Magnetic moments of Ti8V2CuSn6 (P-31m)

The starting structure is that of Ti10CuSn6 (P-31m), with the Ti on one of its sites replaced by V.

Method
VASP relaxed the atoms and the lattice in PBE, with PBE PAW potentials (Ti_pv, V_pv, Cu, Sn_d), a 520 eV cutoff, Gaussian smearing of 0.1 eV and 4×4×5 k-points along the computed cell's own vectors. The spins are collinear and spin–orbit coupling is left out, so no moment has an orbital part. An atom's moment is the part within a sphere round it, so the atoms' moments needn't add up to the cell's. In a test, a search of spin orders like the one below ended with antiparallel spins for three in four known antiferromagnets, and with parallel ones for seven in eight ferromagnets.

Computing times, on virtual CPUs of a shared Intel Xeon server
Method | k-points | Work | Runs | Total CPU time
PBE (VASP) | 4×4×5 | 1 cell of 17 atoms, relaxed | 3 | 2.2 h
A total includes any relaxation, mostly from another method's geometry, and further runs for band edges, spin states, other properties or references, whose cells and meshes can differ.

The PBE formation energy is against the pure elements, each relaxed by the same method, and has no fitted corrections. In a test on known compounds, such values lay typically 0.05 eV per atom from measured enthalpies, and over 0.18 in one case of ten. It doesn't show whether the crystal is stable against other compounds.

Structure
The crystal is trigonal, P-31m (No. 162), with a = 8.094 Å, c = 5.465 Å. These and the sites are of the conventional cell, and the computed one has 17 atoms.

Element | Site | Position | Spin moment in PBE (μB)
Ti | 2d | 1/3, 2/3, 1/2 | −0.04
Ti | 6k | 0, 0.2576, 0.2334 | 0.24
V | 2c | 1/3, 2/3, 0 | 0.34
Cu | 1b | 0, 0, 1/2 | 0.04
Sn | 6k | 0, 0.6112, 0.2526 | −0.01

Results
Net spin moment of the 17-atom cell: PBE gives 2.51 μB
Formation energy: PBE gives −0.256 eV/atom
Volume: PBE gives 18.24 Å³ per atom

In PBE the state given has parallel spins, and no gap or one of under 0.1 eV. Its spins started with sizes of 2.5 μB on V. The crystal was first relaxed from a start with parallel spins, and one other pattern of signs was then tried at that geometry. The first state is the one given. The other had no atom with a moment of 0.1 μB or more, with a net moment of 0.00 μB for this cell, and lay 12 meV per atom of V above it. An order that wasn't tried may lie lower. The relaxation kept the symmetry of the atoms and their starting spins. Any distortions of under 0.02 Å were then averaged out.